Magnetic moments of Cr3Au4Cu6 (P63/mmc)

The starting structure is that of Li4Cu6Al3 (P63/mmc), with Al replaced by Cr, and Li replaced by Au.

VASP relaxed the atoms and the lattice in PBE, with PBE PAW potentials (Cr_pv, Cu, Au), a 520 eV cutoff, Gaussian smearing of 0.1 eV and 6×6×2 k-points along the computed cell's own vectors. The spins are collinear and spin–orbit coupling is left out, so no moment has an orbital part. An atom's moment is the part within a sphere round it, so the atoms' moments needn't add up to the cell's. In a test, such moments on V to Ni lay typically 0.2 to 0.4 μB from measured ordered moments. In a test, a search of spin orders like the one below ended with antiparallel spins for three in four known antiferromagnets, and with parallel ones for seven in eight ferromagnets.

Computing times, on virtual CPUs of a shared Intel Xeon server
Method | k-points | Work | Runs | Total CPU time
PBE (VASP) | 6×6×2 | 1 cell of 26 atoms, relaxed | 9 | 11 h
A total includes any relaxation, mostly from another method's geometry, and further runs for band edges, spin states, other properties or references, whose cells and meshes can differ.

The PBE formation energy is against the pure elements, each relaxed by the same method, and has no fitted corrections. In a test on known compounds, such values lay typically 0.05 eV per atom from measured enthalpies, and over 0.18 in one case of ten.

The crystal is hexagonal (P63/mmc). Its 26-atom cell in POSCAR format:
Cr3Au4Cu6
1.0
4.9022 0 0
-2.4511 4.2454 0
0 0 17.9169
Cr Cu Au
6 12 8
Direct
0 0 0.5
0 0 0
0.6667 0.3333 0.1868
0.3333 0.6667 0.8132
0.3333 0.6667 0.6868
0.6667 0.3333 0.3132
0.3365 0.1683 0.6178
0.6635 0.8317 0.3822
0.8317 0.1683 0.6178
0.6635 0.8317 0.1178
0.1683 0.8317 0.3822
0.3365 0.1683 0.8822
0.8317 0.6635 0.6178
0.1683 0.8317 0.1178
0.1683 0.3365 0.3822
0.8317 0.1683 0.8822
0.1683 0.3365 0.1178
0.8317 0.6635 0.8822
0.6667 0.3333 0.0286
0.3333 0.6667 0.9714
0.3333 0.6667 0.5286
0.6667 0.3333 0.4714
0.6667 0.3333 0.75
0.3333 0.6667 0.25
0 0 0.75
0 0 0.25

Spin moments in μB, in the same order of atoms:
PBE: 3.34 −3.34 3.10 3.10 −3.10 −3.10 0.01 0.01 0.01 −0.01 0.01 −0.01 0.01 −0.01 0.01 −0.01 −0.01 −0.01 −0.02 −0.02 0.02 0.02 0.00 0.00 0.00 0.00

Net spin moment of the 26-atom cell: PBE gives 0.00 μB
Formation energy: PBE gives 0.112 eV/atom
Volume: PBE gives 14.34 Å³ per atom

In PBE the state given has antiparallel spins that cancel, and no gap or one of under 0.1 eV. Its spins started with sizes of 3 μB on Cr. The crystal was first relaxed from a start with parallel spins, and two other patterns of signs were then tried at that geometry. The lower lay 95 meV per atom of Cr below the first state, so it was relaxed in its turn and is the one given. The first had parallel spins, with a net moment of 22.92 μB for this cell. An order that wasn't tried may lie lower. The relaxation kept the symmetry of the atoms and their starting spins. Any distortions of under 0.02 Å were then averaged out.

As the formation energy is positive, the crystal is unstable against its elements in this method.